C10H6Br2N2O4 (P-1)

This crystal was derived from C10H6Cl2N2O4 (P-1) by replacing Cl by Br.

How was it computed?
VASP relaxed the cell in HSE06+D3, with PBE PAW potentials (H, C, N, O, Br), a 520 eV cutoff, Gaussian smearing of 0.1 eV, 25% exact exchange screened at 0.2 1/Å, and energies, forces and stresses corrected to twice the k-points along each axis by r2SCAN's change. A copy was also relaxed with r2SCAN+D3(BJ) (our DFT code).

Computing times, on virtual CPUs of a shared AMD EPYC server
Method | k-points | One run
HSE06+D3 (VASP) | 4×3×2 | not given
r2SCAN+D3(BJ) (our DFT code) | 7×6×3 | 3.3 min on 1 CPU
r2SCAN+D4 (our DFT code) | 7×6×3 | 81 s on 1 CPU
mBEEF (VASP) | 7×6×3 | not given
One run is the wall time to compute the 24-atom cell from scratch, at fixed geometry with those k-points, plus any analysis of its bands, orbitals and charges, which differs between methods. Semilocal runs correct the energies, forces and stresses of HSE06+D3 (VASP) for a coarse k-mesh, and a single run's time leaves them out.

The formation energy's elemental references include the Br2 molecule and diamond-cubic C. HSE06+D3 (VASP): In tests on layered crystals, this functional mostly had a layer's own lattice within 1%, but put the layers 2 to 3% too far apart. The HSE06+D3 k-mesh is coarse, which can put its gap about 0.05 eV off.

Where are the atoms?
data_C10H6Br2N2O4
_symmetry_space_group_name_H-M 'P-1'
_symmetry_Int_Tables_number 2
_cell_length_a 5.183
_cell_length_b 5.837
_cell_length_c 10.51
_cell_angle_alpha 81.29
_cell_angle_beta 82.57
_cell_angle_gamma 77.83
loop_
_atom_site_label
_atom_site_fract_x
_atom_site_fract_y
_atom_site_fract_z
H1 0.143 0.6049 0.1068
H2 0.6843 0.272 0.1232
H3 0.1953 0.1635 0.7225
C1 0.3671 0.3737 0.4297
C2 0.5206 0.5401 0.3611
C3 0.3425 0.3324 0.5608
C4 0.0783 0.7815 0.0584
C5 0.8251 0.1499 0.0678
N1 0.0957 0.0685 0.8746
O1 0.2013 0.185 0.6243
O2 0.5493 0.586 0.2431
Br1 0.1987 0.2143 0.3339

What does the calculation predict?
Property | Method and value
Band gap (eV) | HSE06+D3 gives 2.32, r2SCAN+D3(BJ) gives 1.53
Formation energy (eV/atom) | r2SCAN+D3(BJ) gives −0.289
Volume per atom (Å³) | HSE06+D3 gives 12.74, r2SCAN+D3(BJ) gives 12.14

In HSE06+D3 the gap is direct; the valence edge is mainly C p, Br p and O p; the conduction edge is mainly O p and C p.